Relaxed structures: ZrCu4Cd

In ZrCu4Cd, every Zr atom was replaced by Sc, Ti or Hf. Each began in the structure of ZrCu4Cd, and the atoms and the lattice relaxed within its symmetry.

ScCu4Cd (F-43m), relaxed in PBEsol (our DFT code):
{"group": "F-43m", "cell": {"a": 6.949}, "sites": [["Cd", "4c", 0.25, 0.25, 0.25], ["Cu", "16e", 0.1248, 0.1248, 0.6248], ["Sc", "4a", 0, 0, 0]]}

ScCu4Cd (F-43m), relaxed in LDA (GPAW):
{"group": "F-43m", "cell": {"a": 6.866}, "sites": [["Cd", "4c", 0.25, 0.25, 0.25], ["Cu", "16e", 0.1248, 0.1248, 0.6248], ["Sc", "4a", 0, 0, 0]]}

ScCu4Cd (F-43m), relaxed in r2SCAN-L (VASP):
{"group": "F-43m", "cell": {"a": 7.043}, "sites": [["Cd", "4c", 0.25, 0.25, 0.25], ["Cu", "16e", 0.1248, 0.1248, 0.6248], ["Sc", "4a", 0, 0, 0]]}

ScCu4Cd (F-43m), relaxed in HSE06 (our DFT code):
{"group": "F-43m", "cell": {"a": 7.071}, "sites": [["Cd", "4c", 0.25, 0.25, 0.25], ["Cu", "16e", 0.1247, 0.1247, 0.6247], ["Sc", "4a", 0, 0, 0]]}

TiCu4Cd (F-43m), relaxed in PBEsol (our DFT code):
{"group": "F-43m", "cell": {"a": 6.838}, "sites": [["Cd", "4c", 0.25, 0.25, 0.25], ["Cu", "16e", 0.1252, 0.1252, 0.6252], ["Ti", "4a", 0, 0, 0]]}

TiCu4Cd (F-43m), relaxed in LDA (GPAW):
{"group": "F-43m", "cell": {"a": 6.761}, "sites": [["Cd", "4c", 0.25, 0.25, 0.25], ["Cu", "16e", 0.1252, 0.1252, 0.6252], ["Ti", "4a", 0, 0, 0]]}

TiCu4Cd (F-43m), relaxed in r2SCAN-L (VASP):
{"group": "F-43m", "cell": {"a": 6.927}, "sites": [["Cd", "4c", 0.25, 0.25, 0.25], ["Cu", "16e", 0.1253, 0.1253, 0.6253], ["Ti", "4a", 0, 0, 0]]}

TiCu4Cd (F-43m), relaxed in HSE06 (our DFT code):
{"group": "F-43m", "cell": {"a": 6.931}, "sites": [["Cd", "4c", 0.25, 0.25, 0.25], ["Cu", "16e", 0.1253, 0.1253, 0.6253], ["Ti", "4a", 0, 0, 0]]}

HfCu4Cd (F-43m), relaxed in PBEsol (our DFT code):
{"group": "F-43m", "cell": {"a": 6.931}, "sites": [["Cd", "4c", 0.25, 0.25, 0.25], ["Cu", "16e", 0.125, 0.125, 0.625], ["Hf", "4a", 0, 0, 0]]}

HfCu4Cd (F-43m), relaxed in LDA (GPAW):
{"group": "F-43m", "cell": {"a": 6.854}, "sites": [["Cd", "4c", 0.25, 0.25, 0.25], ["Cu", "16e", 0.1249, 0.1249, 0.6249], ["Hf", "4a", 0, 0, 0]]}

HfCu4Cd (F-43m), relaxed in r2SCAN-L (VASP):
{"group": "F-43m", "cell": {"a": 7.014}, "sites": [["Cd", "4c", 0.25, 0.25, 0.25], ["Cu", "16e", 0.125, 0.125, 0.625], ["Hf", "4a", 0, 0, 0]]}

HfCu4Cd (F-43m), relaxed in HSE06 (our DFT code):
{"group": "F-43m", "cell": {"a": 7.033}, "sites": [["Cd", "4c", 0.25, 0.25, 0.25], ["Cu", "16e", 0.125, 0.125, 0.625], ["Hf", "4a", 0, 0, 0]]}

TiCu4Cd (F-43m), held on the lattice of ZrCu4Cd, relaxed in r2SCAN (our DFT code):
{"group": "F-43m", "cell": {"a": 7.0}, "sites": [["Cd", "4c", 0.25, 0.25, 0.25], ["Cu", "16e", 0.1253, 0.1253, 0.6253], ["Ti", "4a", 0, 0, 0]]}

TiCu4Cd (F-43m), held on the lattice of ZrCu4Cd, relaxed in PBEsol (our DFT code):
{"group": "F-43m", "cell": {"a": 6.956}, "sites": [["Cd", "4c", 0.25, 0.25, 0.25], ["Cu", "16e", 0.1253, 0.1253, 0.6253], ["Ti", "4a", 0, 0, 0]]}

TiCu4Cd (F-43m), held on the lattice of ZrCu4Cd, relaxed in LDA (GPAW):
{"group": "F-43m", "cell": {"a": 6.879}, "sites": [["Cd", "4c", 0.25, 0.25, 0.25], ["Cu", "16e", 0.1252, 0.1252, 0.6252], ["Ti", "4a", 0, 0, 0]]}

TiCu4Cd (F-43m), held on the lattice of ZrCu4Cd, relaxed in r2SCAN-L (VASP):
{"group": "F-43m", "cell": {"a": 7.049}, "sites": [["Cd", "4c", 0.25, 0.25, 0.25], ["Cu", "16e", 0.1253, 0.1253, 0.6253], ["Ti", "4a", 0, 0, 0]]}

TiCu4Cd (F-43m), held on the lattice of ZrCu4Cd, relaxed in HSE06 (our DFT code):
{"group": "F-43m", "cell": {"a": 7.054}, "sites": [["Cd", "4c", 0.25, 0.25, 0.25], ["Cu", "16e", 0.1253, 0.1253, 0.6253], ["Ti", "4a", 0, 0, 0]]}
